Relaxed structures: PbGe3

In PbGe3, one Pb atom in 8 was replaced by As or Sb. All runs used one cell of 32 atoms, in which the atoms and the lattice relaxed.

As substituting for Pb in PbGe3 (P-4m2), 1 in 8, relaxed in PBEsol (Quantum ESPRESSO):
{"group": "I-42m", "cell": {"a": 11.895, "c": 12.047}, "sites": [["As", "2a", 0, 0, 0], ["Ge", "8i", 0.119, 0.119, 0.8717], ["Ge", "8i", 0.1262, 0.1262, 0.362], ["Ge", "16j", 0.0029, 0.2475, 0.2461], ["Ge", "16j", 0.123, 0.3721, 0.6399], ["Pb", "2b", 0, 0, 0.5], ["Pb", "4c", 0, 0.5, 0], ["Pb", "8i", 0.2493, 0.2493, 0.0022]]}

Sb substituting for Pb in PbGe3 (P-4m2), 1 in 8, relaxed in PBEsol (Quantum ESPRESSO):
{"group": "I-42m", "cell": {"a": 11.953, "c": 12.095}, "sites": [["Ge", "8i", 0.1251, 0.1251, 0.8647], ["Ge", "8i", 0.1253, 0.1253, 0.3621], ["Ge", "16j", 0.0022, 0.2494, 0.2486], ["Ge", "16j", 0.1236, 0.3738, 0.6388], ["Pb", "2b", 0, 0, 0.5], ["Pb", "4c", 0, 0.5, 0], ["Pb", "8i", 0.2491, 0.2491, 0.5022], ["Sb", "2a", 0, 0, 0]]}
